Relaxed structures from a DFT study of As on B's site in BN (F-43m)

They can include metastable forms, forms that only their symmetry keeps from distorting, and reference structures, such as a clean host or a free molecule. Many lattices were held, and may come from another functional.

A supercell with the defect (1 As, 31 B and 32 N atoms, charge +2), relaxed in r2SCAN:
64
Lattice="0 7.2267 0 -7.2267 0 0 0 0 7.2267" pbc="T T T"
B -3.614 0 0
As 0 0 0
B -1.862 1.861 0.013
B -3.614 3.613 0
B 0 3.613 0
B -5.365 5.365 0.013
N -2.713 0.905 0.905
N -4.503 2.723 0.906
N -0.905 2.712 0.905
N -6.322 4.514 0.905
N -2.724 4.503 0.906
N -4.514 6.322 0.905
N -6.226 1.001 1.001
N -1.001 6.226 1.001
B -3.611 1.815 1.816
B -5.411 3.615 1.816
B -1.816 3.611 1.816
B -3.616 5.411 1.816
B -1.862 0.013 1.862
B -0.013 1.861 1.862
B -7.214 5.365 1.862
B -5.365 7.214 1.862
N -4.503 0.905 2.724
N -0.905 0.905 2.713
N -6.322 2.723 2.724
N -2.711 2.711 2.711
N -4.516 4.515 2.711
N -0.906 4.503 2.724
N -6.322 6.322 2.713
N -2.724 6.321 2.724
B -3.614 0 3.614
B 0 0 3.614
B -5.411 1.815 3.616
B -1.816 1.815 3.612
B -3.614 3.613 3.614
B 0 3.613 3.614
B -5.411 5.411 3.612
B -1.816 5.411 3.616
N -6.322 0.905 4.514
N -2.724 0.905 4.504
N -4.516 2.711 4.516
N -0.906 2.723 4.504
N -6.322 4.503 4.504
N -2.711 4.515 4.516
N -4.503 6.321 4.504
N -0.905 6.322 4.514
B -5.365 0.013 5.365
B -3.616 1.815 5.411
B -7.214 1.861 5.365
B -5.411 3.611 5.411
B -1.816 3.615 5.411
B -3.611 5.411 5.411
B -0.013 5.365 5.365
B -1.862 7.214 5.365
N -1.001 1.001 6.226
N -6.226 6.226 6.226
N -4.514 0.905 6.322
N -6.322 2.712 6.322
N -2.724 2.723 6.322
N -4.503 4.503 6.322
N -0.905 4.514 6.322
N -2.713 6.322 6.322
B -5.365 1.861 7.214
B -1.862 5.365 7.214

A supercell with the defect (1 As, 107 B and 108 N atoms, charge +2), relaxed in r2SCAN:
216
Lattice="0 10.84 0 -10.84 0 0 0 0 10.84" pbc="T T T"
B -7.21 0 0
B -3.63 0 0
As 0 0 0
B -5.42 1.812 0
B -1.869 1.869 0.016
B -3.629 3.63 0.002
B 0 3.63 0
B -9.028 5.42 0
B -5.42 5.42 0
B -1.811 5.42 0
B -7.21 7.211 0.002
B 0 7.21 0
B -8.971 8.971 0.016
B -5.42 9.029 0
N -6.322 0.904 0.904
N -2.716 0.906 0.906
N -8.111 2.729 0.905
N -4.52 2.713 0.905
N -0.906 2.716 0.906
N -9.936 4.518 0.904
N -6.319 4.521 0.904
N -2.713 4.52 0.905
N -8.127 6.32 0.905
N -4.521 6.319 0.904
N -0.904 6.322 0.904
N -9.934 8.124 0.906
N -6.32 8.127 0.905
N -2.73 8.11 0.905
N -8.124 9.934 0.906
N -4.518 9.936 0.904
N -9.837 1.003 1.002
N -1.003 9.837 1.003
B -5.42 0 1.811
B -7.21 1.813 1.813
B -3.629 1.819 1.819
B -9.027 3.63 1.813
B -5.42 3.619 1.811
B -1.819 3.629 1.819
B -7.221 5.42 1.811
B -3.619 5.42 1.811
B 0 5.42 1.811
B -9.021 7.211 1.819
B -5.42 7.221 1.811
B -1.813 7.21 1.813
B -7.211 9.021 1.819
B -3.63 9.027 1.813
B -1.87 0.016 1.87
B -0.016 1.869 1.869
B -10.824 8.97 1.87
B -8.971 10.824 1.869
N -8.111 0.904 2.729
N -4.52 0.905 2.713
N -0.906 0.906 2.716
N -9.936 2.729 2.729
N -6.321 2.712 2.712
N -2.714 2.714 2.714
N -8.128 4.519 2.712
N -4.518 4.518 2.712
N -0.905 4.52 2.713
N -9.935 6.32 2.713
N -6.322 6.322 2.712
N -2.713 6.321 2.713
N -8.126 8.126 2.714
N -4.519 8.127 2.713
N -0.905 8.11 2.73
N -9.934 9.934 2.716
N -6.32 9.935 2.713
N -2.73 9.935 2.73
B -3.63 0.002 3.63
B 0 0 3.63
B -9.027 1.813 3.63
B -5.42 1.811 3.619
B -1.819 1.819 3.629
B -7.223 3.617 3.616
B -3.619 3.619 3.619
B -0.002 3.63 3.629
B -9.029 5.42 3.619
B -5.42 5.42 3.616
B -1.811 5.42 3.619
B -10.838 7.211 3.63
B -7.221 7.221 3.619
B -3.617 7.223 3.617
B -9.021 9.021 3.629
B -5.42 9.029 3.619
B -1.813 9.027 3.63
B -7.21 10.838 3.629
N -9.936 0.904 4.518
N -6.319 0.904 4.521
N -2.713 0.905 4.52
N -8.128 2.712 4.519
N -4.518 2.712 4.518
N -0.905 2.713 4.52
N -9.936 4.521 4.521
N -6.323 4.517 4.517
N -2.712 4.518 4.518
N -8.128 6.322 4.518
N -4.517 6.323 4.517
N -0.904 6.319 4.521
N -9.935 8.127 4.52
N -6.322 8.128 4.518
N -2.713 8.127 4.519
N -8.127 9.935 4.52
N -4.521 9.936 4.521
N -0.904 9.936 4.518
B -9.028 0 5.42
B -5.42 0 5.42
B -1.811 0 5.42
B -7.221 1.811 5.42
B -3.619 1.811 5.42
B 0 1.812 5.42
B -9.029 3.619 5.42
B -5.42 3.616 5.42
B -1.811 3.619 5.42
B -7.224 5.42 5.42
B -3.616 5.42 5.42
B 0 5.42 5.42
B -9.029 7.221 5.42
B -5.42 7.224 5.42
B -1.811 7.221 5.42
B -7.221 9.029 5.42
B -3.619 9.029 5.42
B 0 9.029 5.42
N -8.127 0.905 6.32
N -4.521 0.904 6.319
N -0.904 0.904 6.322
N -9.935 2.713 6.32
N -6.322 2.712 6.322
N -2.712 2.712 6.321
N -8.128 4.518 6.322
N -4.517 4.517 6.323
N -0.904 4.521 6.319
N -9.936 6.319 6.319
N -6.323 6.323 6.323
N -2.712 6.322 6.322
N -8.128 8.128 6.321
N -4.518 8.128 6.322
N -0.905 8.127 6.32
N -9.936 9.936 6.322
N -6.319 9.936 6.319
N -2.713 9.935 6.32
B -7.21 0.002 7.21
B 0 0 7.21
B -9.021 1.819 7.211
B -5.42 1.811 7.221
B -1.813 1.813 7.21
B -10.838 3.63 7.21
B -7.221 3.619 7.221
B -3.616 3.617 7.223
B -9.029 5.42 7.221
B -5.42 5.42 7.224
B -1.811 5.42 7.221
B -7.223 7.224 7.223
B -3.619 7.221 7.221
B -0.002 7.211 7.21
B -9.027 9.027 7.21
B -5.42 9.029 7.221
B -1.819 9.021 7.211
B -3.629 10.838 7.21
N -9.934 0.906 8.124
N -6.32 0.905 8.127
N -2.729 0.904 8.111
N -8.126 2.714 8.126
N -4.519 2.712 8.128
N -0.905 2.729 8.111
N -9.935 4.52 8.127
N -6.322 4.518 8.128
N -2.712 4.519 8.128
N -8.128 6.321 8.128
N -4.518 6.322 8.128
N -0.905 6.32 8.127
N -9.936 8.111 8.111
N -6.321 8.128 8.128
N -2.714 8.126 8.126
N -8.111 9.935 8.111
N -4.52 9.935 8.127
N -0.906 9.934 8.124
B -8.97 0.016 8.97
B -5.42 0 9.028
B -7.211 1.819 9.021
B -3.63 1.813 9.027
B -10.824 1.87 8.97
B -9.021 3.629 9.021
B -5.42 3.619 9.029
B -1.813 3.63 9.027
B -7.221 5.42 9.029
B -3.619 5.42 9.029
B 0 5.42 9.028
B -9.027 7.21 9.027
B -5.42 7.221 9.029
B -1.819 7.211 9.021
B -7.21 9.027 9.027
B -3.629 9.021 9.021
B -0.016 8.971 8.971
B -1.869 10.824 8.971
N -1.002 1.003 9.837
N -9.837 9.838 9.837
N -8.124 0.906 9.934
N -4.518 0.904 9.936
N -9.934 2.716 9.934
N -6.32 2.713 9.935
N -2.729 2.729 9.936
N -8.127 4.52 9.935
N -4.521 4.521 9.936
N -0.904 4.518 9.936
N -9.936 6.322 9.936
N -6.319 6.319 9.936
N -2.713 6.32 9.935
N -8.111 8.111 9.936
N -4.52 8.127 9.935
N -0.906 8.124 9.934
N -6.322 9.936 9.936
N -2.716 9.934 9.934
B -8.97 1.87 10.824
B -7.21 3.63 10.838
B -3.63 7.211 10.838
B -1.87 8.97 10.824

A supercell with the defect (1 As, 31 B and 32 N atoms, charge +2), relaxed in HSE06 with r2SCAN's correction to the forces for the k-mesh:
64
Lattice="0 7.1949 0 -7.1949 0 0 0 0 7.1949" pbc="T T T"
B -1.852 1.854 0.011
B -5.341 5.343 0.011
N -2.701 0.9 0.902
N -4.484 2.711 0.903
N -0.902 2.699 0.902
N -6.295 4.493 0.902
N -2.713 4.482 0.903
N -4.495 6.293 0.902
N -6.199 0.996 0.998
N -0.998 6.197 0.998
B -3.594 1.809 1.807
B -5.386 3.601 1.807
B -1.807 3.596 1.807
B -3.599 5.388 1.807
B -1.852 0.013 1.852
B -0.011 1.854 1.852
B -7.182 5.343 1.852
B -5.341 7.184 1.852
N -4.484 0.901 2.713
N -0.902 0.9 2.701
N -6.294 2.711 2.713
N -2.7 2.698 2.7
N -4.497 4.495 2.7
N -0.903 4.482 2.713
N -6.295 6.293 2.701
N -2.713 6.292 2.713
B -7.194 0.001 3.597
B -3.596 0.001 3.596
B -5.386 1.808 3.599
B -1.807 1.809 3.594
B -7.194 3.598 3.596
B -3.596 3.598 3.596
B -5.386 5.388 3.594
B -1.807 5.388 3.599
N -6.295 0.9 4.495
N -2.713 0.901 4.484
N -4.497 2.698 4.497
N -0.903 2.711 4.484
N -6.294 4.482 4.484
N -2.7 4.495 4.497
N -4.484 6.292 4.484
N -0.902 6.293 4.495
B -5.341 0.013 5.341
B -7.182 1.854 5.341
B -0.011 5.343 5.341
B -1.852 7.184 5.341
B -3.599 1.808 5.386
B -5.386 3.596 5.386
B -1.807 3.601 5.386
B -3.594 5.388 5.386
N -0.998 0.996 6.199
N -6.199 6.196 6.199
N -4.495 0.9 6.295
N -6.295 2.699 6.295
N -2.713 2.711 6.294
N -4.484 4.482 6.294
N -0.902 4.493 6.295
N -2.701 6.293 6.295
As -7.194 0.001 7.194
B -3.597 0.001 7.194
B -5.341 1.854 7.182
B -7.194 3.598 7.194
B -3.596 3.598 7.194
B -1.852 5.343 7.182

A supercell with the defect (1 As, 31 B and 32 N atoms, charge +2), relaxed in PBEsol with r2SCAN's correction to the forces for the k-mesh:
64
Lattice="0 7.2134 0 -7.2134 0 0 0 0 7.2134" pbc="T T T"
As 0.001 0.001 -0.001
B -1.857 1.859 0.011
B -5.354 5.356 0.011
N -2.708 0.902 0.904
N -4.495 2.718 0.906
N -0.904 2.706 0.904
N -6.312 4.505 0.904
N -2.721 4.493 0.906
N -4.507 6.31 0.904
N -6.209 1.004 1.006
N -1.007 6.206 1.007
B -3.603 1.813 1.811
B -5.4 3.61 1.811
B -1.811 3.605 1.811
B -3.608 5.402 1.811
B -1.857 0.013 1.857
B -0.011 1.859 1.857
B -7.2 5.356 1.857
B -5.354 7.202 1.857
N -4.495 0.903 2.72
N -0.904 0.902 2.708
N -6.31 2.718 2.72
N -2.707 2.705 2.707
N -4.508 4.506 2.707
N -0.906 4.493 2.721
N -6.312 6.31 2.708
N -2.721 6.308 2.721
B -7.212 0.001 3.606
B -3.606 0.001 3.606
B -5.4 1.813 3.608
B -1.811 1.813 3.603
B -7.212 3.608 3.606
B -3.606 3.608 3.606
B -5.4 5.402 3.603
B -1.811 5.402 3.608
N -6.311 0.902 4.507
N -2.72 0.903 4.495
N -4.508 2.705 4.508
N -0.906 2.718 4.495
N -6.31 4.493 4.495
N -2.707 4.506 4.508
N -4.495 6.308 4.495
N -0.904 6.31 4.507
B -5.354 0.014 5.354
B -3.608 1.813 5.4
B -7.199 1.859 5.354
B -5.4 3.605 5.4
B -1.811 3.61 5.4
B -3.603 5.402 5.4
B -0.011 5.356 5.354
B -1.857 7.202 5.354
N -1.006 1.005 6.209
N -6.209 6.207 6.209
N -4.507 0.902 6.311
N -6.311 2.706 6.311
N -2.72 2.718 6.31
N -4.495 4.493 6.31
N -0.904 4.505 6.312
N -2.708 6.31 6.312
B -3.606 0.001 7.212
B -5.354 1.859 7.2
B -7.212 3.608 7.212
B -3.606 3.608 7.212
B -1.857 5.356 7.2
